Relaxed structures: SrMn2F6

In SrMn2F6, every F atom was replaced by H or Cl. Each began in the structure of SrMn2F6, and the atoms and the lattice relaxed within its symmetry.

SrMn2F6 (P-31m), spin-polarized, relaxed in BEEF-vdW (VASP):
{"group": "P-31m", "cell": {"a": 5.662, "c": 5.232}, "sites": [["F", "6k", 0, 0.3563, 0.2799], ["Mn", "2d", "1/3", "2/3", 0.5], ["Sr", "1a", 0, 0, 0]]}

SrMn2H6 (P6/mmm), spin-polarized, relaxed in PBEsol (our DFT code):
{"group": "P6/mmm", "cell": {"a": 4.616, "c": 4.618}, "sites": [["H", "6i", 0, 0.5, 0.2615], ["Mn", "2d", "1/3", "2/3", 0.5], ["Sr", "1a", 0, 0, 0]]}

SrMn2H6 (P6/mmm), spin-polarized, relaxed in HSE06 (our DFT code):
{"group": "P6/mmm", "cell": {"a": 4.77, "c": 4.822}, "sites": [["H", "6i", 0, 0.5, 0.2618], ["Mn", "2d", "1/3", "2/3", 0.5], ["Sr", "1a", 0, 0, 0]]}

SrMn2Cl6 (P-31m), spin-polarized, relaxed in PBEsol (our DFT code):
{"group": "P-31m", "cell": {"a": 6.44, "c": 6.232}, "sites": [["Cl", "6k", 0, 0.363, 0.2729], ["Mn", "2d", "1/3", "2/3", 0.5], ["Sr", "1a", 0, 0, 0]]}

SrMn2Cl6 (P-31m), spin-polarized, relaxed in BEEF-vdW (VASP):
{"group": "P-31m", "cell": {"a": 6.639, "c": 6.359}, "sites": [["Cl", "6k", 0, 0.3616, 0.2726], ["Mn", "2d", "1/3", "2/3", 0.5], ["Sr", "1a", 0, 0, 0]]}

SrMn2Cl6 (P-31m), spin-polarized, relaxed in HSE06 (our DFT code):
{"group": "P-31m", "cell": {"a": 6.567, "c": 6.32}, "sites": [["Cl", "6k", 0, 0.3606, 0.2735], ["Mn", "2d", "1/3", "2/3", 0.5], ["Sr", "1a", 0, 0, 0]]}
